Relaxed structures: VSn2S3Se3

Sheets with different numbers of layers were taken from layered VSn2S3Se3, stacked as in the bulk. Each sheet stands free in vacuum, and its atoms and in-plane lattice relaxed.

VSn2S3Se3 (Cm), spin-polarized, relaxed in PBE+D3(BJ) (GPAW):
{"group": "Cm", "cell": {"a": 13.031, "b": 3.621, "c": 8.592, "beta": 101.61}, "sites": [["S", "2a", 0.1914, 0.5, 0.6214], ["S", "2a", 0.2943, 0, 0.3521], ["S", "2a", 0.4793, 0.5, 0.6879], ["Se", "2a", 0.0279, 0, 0.3239], ["Se", "2a", 0.1556, 0.5, 0.0412], ["Se", "2a", 0.3476, 0, 0.9766], ["Sn", "2a", 0.0012, 0, 0.9985], ["Sn", "2a", 0.336, 0, 0.6541], ["V", "2a", 0.1668, 0.5, 0.3443]]}

VSn2S3Se3 (Cm), spin-polarized, relaxed in LDA (SIESTA) (doubtful):
{"group": "Cm", "cell": {"a": 12.992, "b": 3.611, "c": 8.556, "beta": 100.53}, "sites": [["S", "2a", 0.19, 0.5, 0.6148], ["S", "2a", 0.2865, 0, 0.3471], ["S", "2a", 0.4864, 0.5, 0.6872], ["Se", "2a", 0.0242, 0, 0.3266], ["Se", "2a", 0.1576, 0.5, 0.049], ["Se", "2a", 0.3475, 0, 0.9738], ["Sn", "2a", 0.0019, 0, 0.9992], ["Sn", "2a", 0.3428, 0, 0.6499], ["V", "2a", 0.1631, 0.5, 0.3524]]}

A sheet of VSn2S3Se3 (Cm), 1 layer, spin-polarized, relaxed in PBE+D3(BJ) (GPAW):
9
Lattice="9.7827 -0.0016 0 -0.6601 3.5341 0 0 0 16.135" pbc="T T F"
S 4.181 0.781 6.55
Se 0.799 1.978 6.486
S 7.045 3.145 6.661
V 2.865 2.364 7.73
Sn 6.26 1.169 8.11
Sn 0.006 0.001 8.203
Se 2.327 0.435 9.412
S 4.668 2.701 9.385
Se 8.34 1.558 9.821

A sheet of VSn2S3Se3 (Cm), 1 layer, spin-polarized, relaxed in LDA (SIESTA) (doubtful):
9
Lattice="9.7984 0.0151 0 -0.6551 3.5076 0 0 0 16.135" pbc="T T F"
S 4.197 0.784 6.496
Se 0.845 1.973 6.556
S 7.093 3.14 6.699
V 2.915 2.359 7.609
Sn 6.272 1.171 8.125
Sn 9.131 3.52 8.306
Se 2.412 0.45 9.336
S 4.557 2.666 9.332
Se 8.295 1.549 9.899

A sheet of VSn2S3Se3 (Cm), 2 layers, spin-polarized, relaxed in PBE+D3(BJ) (GPAW):
18
Lattice="9.7858 -0.0067 0 -0.6621 3.5451 0 0 0 21.8105" pbc="T T F"
S 7.035 3.148 6.378
Se 1.037 2.028 6.458
S 4.052 0.757 6.753
Sn 6.283 1.173 7.834
Sn 0.034 0.006 7.856
V 2.942 2.384 8.263
S 4.865 2.743 9.396
Se 8.386 1.566 9.507
Se 2.178 0.407 9.595
Se 7.081 3.157 12.211
S 4.208 0.786 12.342
S 0.637 1.953 12.279
V 0.001 0 13.485
Sn 2.745 2.347 13.779
Sn 6.283 1.173 13.92
S 1.843 0.344 15.077
Se 8.595 1.605 15.154
Se 4.813 2.733 15.511
